Monoclinic Al2Ti2O7 from first principles

This crystal was modelled from Al2Ge2O7 (C2/c) by replacing Ge by Ti.

How was it computed?
Structure relaxed by r2SCAN in the program VASP. Also run on that structure: the hybrid HSE06 (VASP). Relaxed separately: PBEsol (VASP) and the machine-learned potential SevenNet-l3i5.

Computing times, on virtual CPUs of a shared AMD EPYC server
Method | k-points | One run
r2SCAN (VASP) | 4×4×2 | 4.9 min on 2 CPUs
PBEsol (VASP) | 4×4×2 | 2.6 min on 2 CPUs
mBEEF (VASP) | 4×4×2 | 3.3 min on 4 CPUs
revTPSS (VASP) | 4×4×2 | 6.1 min on 2 CPUs
HSE06 (VASP) | 2×2×1 | 5 min on 4 CPUs
sX-LDA (VASP) | 2×2×1 | 11 min on 4 CPUs
HSE06+BSE (VASP) | 4×4×3 | 21 min on 16 CPUs
SevenNet-l3i5 | n/a | 1.4 s on 1 CPU
One run is the wall time to compute the 22-atom cell from scratch, at fixed geometry with those k-points, plus any analysis of its bands, orbitals and charges, which differs between methods. The time of a method with +BSE in its name includes its semilocal bands and screening, but not the run whose gap it borrows.

Where are the atoms?
data_Al2Ti2O7
_symmetry_space_group_name_H-M 'C2/c'
_symmetry_Int_Tables_number 15
_cell_length_a 6.715
_cell_length_b 7.955
_cell_length_c 10.26
_cell_angle_alpha 90
_cell_angle_beta 108.77
_cell_angle_gamma 90
loop_
_atom_site_label
_atom_site_fract_x
_atom_site_fract_y
_atom_site_fract_z
O1 0 0.019 0.75
O2 0.2231 0.1581 0.5842
O3 0.0447 0.5365 0.1247
O4 0.1645 0.215 0.1157
Al1 0.0554 0.3301 0.4829
Ti1 0.2318 0.0222 0.2026

Ti has 4 O at 1.76 to 1.92 Å; Al has 5 O at 1.75 to 1.97 Å.

What is known of its stability?
At 0 K, SevenNet-l3i5 finds no imaginary vibration at the zone centre.

What does the calculation predict?
Property | r2SCAN | HSE06 | PBEsol | SevenNet-l3i5
Band gap (eV) | 4.02 | 5.27 | 3.53 | n/a
Formation energy (eV/atom) | −3.293 | n/a | −3.072 | −3.001
Volume per atom (Å³) | 11.79 | n/a | 11.79 | 12.69
Bulk modulus (GPa) | n/a | n/a | n/a | 78
Harmonic-mean electron mass (m_e) | 2.635 | n/a | 2.433 | n/a

In r2SCAN the gap is indirect; the valence edge is mainly O p; the conduction edge is mainly Ti d. The force field rigid-ion Morse disagrees on the bulk modulus, giving 107 GPa. Excitons were added by the Bethe-Salpeter equation (HSE06+BSE, in VASP), on r2SCAN bands moved rigidly to the gap of HSE06. In tests, such excitons' binding energies lay 10 to 90% above those of published calculations. The ions are held still. In a polar crystal their screening weakens the real binding, at times severalfold if it is well under 1 eV. The equation's k-mesh and limited bands can put its refractive index 5% off, or 10% near the absorption edge. HSE06's gap is often 1 to 3 eV too narrow in a wide-gap crystal, and about 1 eV in a thin film, which puts the excitons too low by as much, and an index up to 15% too high. In HSE06+BSE, the lowest direct exciton's binding energy is 1.80 eV, the lowest bright exciton's energy is 3.68 eV and the mean refractive index at 589 nm is 1.99. The binding energy counts from the smallest direct gap, and that exciton is dark or weak.